Computed properties of Au4SnSiSb2 (Imma)

Au4SnSiSb2 was modelled from Au4SnGeSb2 (P2/m) by rearranging the Sn and Sb atoms into a pattern of space group Imma, then replacing Ge by Si.

How was it computed?
Our DFT code relaxed the cell in PBEsol, with our DFT code's soft PAW datasets, plane waves to 420 eV, Gaussian smearing of 0.1 eV. A copy was also relaxed with the hybrid HSE06 (our DFT code).

Computing times, on virtual CPUs of a shared AMD EPYC server
Method | k-points | One run
PBEsol (our DFT code) | 5×5×5 | 88 s on 1 CPU
r2SCAN-L (VASP) | 5×5×5 | not given
r2SCAN (our DFT code) | 5×5×5 | 40 s on 2 CPUs
HISS (our DFT code) | 5×5×5 | 56 s on 12 CPUs
HSE06 (our DFT code) | 5×5×5 | 55 s on 12 CPUs
One run is the wall time to compute the 16-atom cell from scratch, at fixed geometry with those k-points, plus any analysis of its bands, orbitals and charges, which differs between methods.

A machine-learned potential finds that this structure, once disturbed, distorts and gains at least 16 meV per atom. PBEsol: This metal's shear constants change too much with the k-mesh or smearing to give. HSE06 tends to make a metal's bands too wide and its moments too large, so a GGA is often nearer to measurement. The density of states is a broadened average over interpolated bands, and can be 20% or more from the value at the Fermi level itself.

Where are the atoms?
The crystal is orthorhombic (Imma). Its primitive cell in extended XYZ format, in Å:
16
Lattice="6.6949 4.0555 -0.0069 6.6949 -4.0555 -0.0069 -4.2552 0 -6.2277" pbc="T T T"
Si 1.22 -2.028 -3.117
Si 1.22 2.028 -3.117
Sn 0 0 0
Sn 4.567 0 -3.121
Sb 6.695 0 -0.007
Sb 3.347 2.028 -0.003
Sb 3.347 -2.028 -0.003
Sb -2.128 0 -3.114
Au 8.834 0 -1.778
Au 2.121 0 -1.798
Au 0.3 0 -4.463
Au 7.014 0 -4.443
Au 3.34 -2.028 -4.566
Au 3.34 2.028 -4.566
Au 5.795 -2.028 -1.675
Au 5.795 2.028 -1.675

What does the calculation predict?
Method | Formation energy (eV/atom) | Volume per atom (Å³) | Bulk modulus (GPa) | Density of states within 0.4 eV of E_F (states/eV per atom)
PBEsol | −0.029 | 21.15 | 100 | 0.41
HSE06 | 0.082 | 21.57 | n/a | 0.37

It has no band gap in PBEsol. It has none in HISS or HSE06 either.

What is known of its stability?
At 0 K, PBEsol finds no imaginary vibration at the zone centre, though the machine-learned potential PET-OMAD-S finds it unstable, with imaginary vibration at the zone centre (down to 55i cm⁻¹).